Relaxed structures: BeO

In BeO, a fraction x of the O atoms was replaced by Se. Every composition used one cell of 16 atoms with 8 of these sites, and the atoms and the lattice relaxed.

BeO (P63mc), relaxed in r2SCAN (VASP):
{"group": "P6_3mc", "cell": {"a": 2.694, "c": 4.376}, "sites": [["Be", "2b", "1/3", "2/3", 0.4999], ["O", "2b", "1/3", "2/3", 0.1221]]}

BeO (P63mc), relaxed in PBEsol+D3(BJ) (GPAW):
{"group": "P6_3mc", "cell": {"a": 2.696, "c": 4.377}, "sites": [["Be", "2b", "1/3", "2/3", 0.9998], ["O", "2b", "1/3", "2/3", 0.6222]]}

BeO (P63mc), relaxed in MS2 (VASP):
{"group": "P6_3mc", "cell": {"a": 2.687, "c": 4.366}, "sites": [["Be", "2b", "1/3", "2/3", 0.0002], ["O", "2b", "1/3", "2/3", 0.3778]]}

Be8SeO7 (P3m1), relaxed in PBEsol (VASP):
{"group": "P3m1", "cell": {"a": 5.686, "c": 4.563}, "sites": [["Be", "1a", 0, 0, 0.8937], ["Be", "1c", "2/3", "1/3", 0.5118], ["Be", "3d", 0.0025, 0.5013, 0.0104], ["Be", "3d", 0.1915, 0.3831, 0.5198], ["O", "1c", "2/3", "1/3", 0.888], ["O", "3d", 0.0032, 0.5016, 0.3845], ["O", "3d", 0.1773, 0.3546, 0.8753], ["Se", "1a", 0, 0, 0.3603]]}

Be8Se5O3 (Cm), unstable to distortion according to a learned potential, relaxed in PBEsol (VASP):
{"group": "Cm", "cell": {"a": 11.418, "b": 6.655, "c": 5.332, "beta": 90.15}, "sites": [["Be", "2a", 0.1671, 0, 0.4353], ["Be", "2a", 0.1929, 0.5, 0.4385], ["Be", "2a", 0.3046, 0, 0.0321], ["Be", "2a", 0.3062, 0.5, 0.946], ["Be", "4b", 0.1116, 0.2479, 0.0386], ["Be", "4b", 0.3999, 0.2965, 0.5323], ["O", "2a", 0.1679, 0, 0.1277], ["O", "2a", 0.1795, 0.5, 0.1186], ["O", "2a", 0.3232, 0.5, 0.6186], ["Se", "2a", 0.3302, 0, 0.6298], ["Se", "4b", 0.0888, 0.2528, 0.6198], ["Se", "4b", 0.414, 0.2595, 0.124]]}

Be8Se5O3 (Cm), unstable to distortion according to a learned potential, relaxed in PBEsol+D3(BJ) (GPAW):
{"group": "Cm", "cell": {"a": 11.333, "b": 6.606, "c": 5.302, "beta": 90.24}, "sites": [["Be", "2a", 0.1668, 0, 0.4357], ["Be", "2a", 0.1925, 0.5, 0.4395], ["Be", "2a", 0.3048, 0, 0.0317], ["Be", "2a", 0.3065, 0.5, 0.9451], ["Be", "4b", 0.1117, 0.2496, 0.0394], ["Be", "4b", 0.4005, 0.2959, 0.5318], ["O", "2a", 0.1669, 0, 0.1265], ["O", "2a", 0.1785, 0.5, 0.118], ["O", "2a", 0.3229, 0.5, 0.6187], ["Se", "2a", 0.3305, 0, 0.6295], ["Se", "4b", 0.0888, 0.2532, 0.6208], ["Se", "4b", 0.4143, 0.2595, 0.1237]]}

Be8Se5O3 (Cm), unstable to distortion according to a learned potential, relaxed in MS2 (VASP):
{"group": "Cm", "cell": {"a": 11.4, "b": 6.66, "c": 5.34, "beta": 90.09}, "sites": [["Be", "2a", 0.1675, 0, 0.4352], ["Be", "2a", 0.1916, 0.5, 0.439], ["Be", "2a", 0.3051, 0, 0.0315], ["Be", "2a", 0.3072, 0.5, 0.9481], ["Be", "4b", 0.1102, 0.2464, 0.0348], ["Be", "4b", 0.4001, 0.296, 0.5321], ["O", "2a", 0.1684, 0, 0.1285], ["O", "2a", 0.1803, 0.5, 0.1197], ["O", "2a", 0.3236, 0.5, 0.6195], ["Se", "2a", 0.3298, 0, 0.6306], ["Se", "4b", 0.089, 0.2516, 0.6194], ["Se", "4b", 0.4139, 0.2595, 0.1256]]}

Be8Se7O (P3m1), relaxed in PBEsol (VASP):
{"group": "P3m1", "cell": {"a": 7.04, "c": 5.747}, "sites": [["Be", "1b", "1/3", "2/3", 0.4185], ["Be", "1c", "2/3", "1/3", 0.0116], ["Be", "3d", 0.1963, 0.3927, 0.0137], ["Be", "3d", 0.3326, 0.1663, 0.506], ["O", "1b", "1/3", "2/3", 0.1171], ["Se", "1c", "2/3", "1/3", 0.6321], ["Se", "3d", 0.1749, 0.3498, 0.6209], ["Se", "3d", 0.3288, 0.1644, 0.125]]}

BeSe (P63mc), relaxed in r2SCAN (VASP):
{"group": "P6_3mc", "cell": {"a": 3.643, "c": 6.011}, "sites": [["Be", "2b", "1/3", "2/3", 0.9979], ["Se", "2b", "1/3", "2/3", 0.6241]]}

BeSe (P63mc), relaxed in MS2 (VASP):
{"group": "P6_3mc", "cell": {"a": 3.623, "c": 5.976}, "sites": [["Be", "2b", "1/3", "2/3", 0.4979], ["Se", "2b", "1/3", "2/3", 0.1241]]}
